Hexagonal Mg3AuAl3Si2 from first principles

Mg3AuAl3Si2 was derived from Mg3RhAl3Si2 (P-62m) by replacing Rh by Au.

Our DFT code relaxed the cell in r2SCAN, with our DFT code's soft PAW datasets, plane waves to 500 eV, Gaussian smearing of 0.1 eV. A copy was also relaxed with PBEsol (our DFT code).

Computing times, on virtual CPUs of a shared AMD EPYC server
Method | k-points | One run
r2SCAN (our DFT code) | 5×5×8 | 42 s on 1 CPU
PBEsol (our DFT code) | 5×5×8 | 28 s on 1 CPU
TM (VASP) | 5×5×8 | not given
rSCAN (GPAW) | 5×5×8 | not given
HSE06 (our DFT code) | 5×5×8 | 58 s on 4 CPUs
One run is the wall time to compute the 9-atom cell from scratch, at fixed geometry with those k-points, plus any analysis of its bands, orbitals and charges, which differs between methods.

The resistivity is only the part that phonons cause in a perfect, ordered crystal, by the Boltzmann equation with harmonic phonons and no thermal expansion. In tests, half of 74 compounds measured 1.1 to 2 times r2SCAN's value, or 1.2 to 2.1 times PBEsol's, in part from their defects. A quarter measured more, carbides often several times as much, and a few about a third less than was computed. Spin-orbit coupling is left out, and can matter with Au: in tests with Ta, W, Re, Ir and Pt, leaving it out put the resistivity 4 to 36% low. The mean over directions is the inverse of the mean conductivity, and is near a polycrystal's value.

data_Mg3AuAl3Si2
_symmetry_space_group_name_H-M 'P-62m'
_symmetry_Int_Tables_number 189
_cell_length_a 6.683
_cell_length_b 6.683
_cell_length_c 4.081
_cell_angle_alpha 90
_cell_angle_beta 90
_cell_angle_gamma 120
loop_
_atom_site_label
_atom_site_fract_x
_atom_site_fract_y
_atom_site_fract_z
Mg1 0 0.5893 0
Al1 0 0.2515 0.5
Si1 0.3333 0.6667 0.5
Au1 0 0 0

Formation energy (eV/atom): r2SCAN gives −0.257, PBEsol gives −0.265
Volume per atom (Å³): r2SCAN gives 17.54, PBEsol gives 17.48
Resistivity from phonons at 300 K (mean over directions), in μΩ cm: r2SCAN gives 22.2, PBEsol gives 18.5
Bulk modulus (GPa): PBEsol gives 85

It has no band gap in r2SCAN. It has none in HSE06 either.

At 0 K, r2SCAN finds no imaginary vibration in a supercell of 108 atoms.